Relaxed structures: Sc2InN3

Shear strain was applied to Sc2InN3 between [010] and [100]. The strain is the decrease of the right angle between them, in hundredths of a radian. Indices refer to the conventional cell of the ordered crystal (C2/m). On the cubic axes of the simpler crystal in which Sc and In aren't told apart, [010] is of the type <100> and [100] is of the type <210>. Only the atoms relaxed in the strained cells.

Sc2InN3 (C2/m), +1.5% shear strain between [010] and [100], relaxed in PBEsol (VASP):
{"group": "P-1", "cell": {"a": 4.534, "b": 5.539, "c": 6.424, "alpha": 107.15, "beta": 90.28, "gamma": 113.3}, "sites": [["In", "2i", 0.3315, 0.6634, 0.169], ["N", "1d", 0.5, 0, 0], ["N", "1f", 0.5, 0, 0.5], ["N", "2i", 0.1602, 0.3201, 0.339], ["N", "2i", 0.1651, 0.3302, 0.8289], ["Sc", "1a", 0, 0, 0], ["Sc", "1b", 0, 0, 0.5], ["Sc", "2i", 0.3359, 0.6703, 0.667]]}

Sc2InN3 (C2/m), +3% shear strain between [010] and [100], relaxed in PBEsol (VASP):
{"group": "P-1", "cell": {"a": 4.535, "b": 5.508, "c": 6.424, "alpha": 107.14, "beta": 90.56, "gamma": 112.58}, "sites": [["In", "2i", 0.3313, 0.6634, 0.1689], ["N", "1d", 0.5, 0, 0], ["N", "1f", 0.5, 0, 0.5], ["N", "2i", 0.1603, 0.3201, 0.3389], ["N", "2i", 0.1651, 0.3302, 0.8289], ["Sc", "1a", 0, 0, 0], ["Sc", "1b", 0, 0, 0.5], ["Sc", "2i", 0.3366, 0.6703, 0.667]]}

Sc2InN3 (C2/m), +4.5% shear strain between [010] and [100], relaxed in PBEsol (VASP):
{"group": "P-1", "cell": {"a": 4.535, "b": 5.477, "c": 6.424, "alpha": 107.12, "beta": 90.83, "gamma": 111.85}, "sites": [["In", "2i", 0.3311, 0.6633, 0.1689], ["N", "1d", 0.5, 0, 0], ["N", "1f", 0.5, 0, 0.5], ["N", "2i", 0.1605, 0.3201, 0.3389], ["N", "2i", 0.165, 0.3302, 0.8289], ["Sc", "1a", 0, 0, 0], ["Sc", "1b", 0, 0, 0.5], ["Sc", "2i", 0.3374, 0.6704, 0.6671]]}
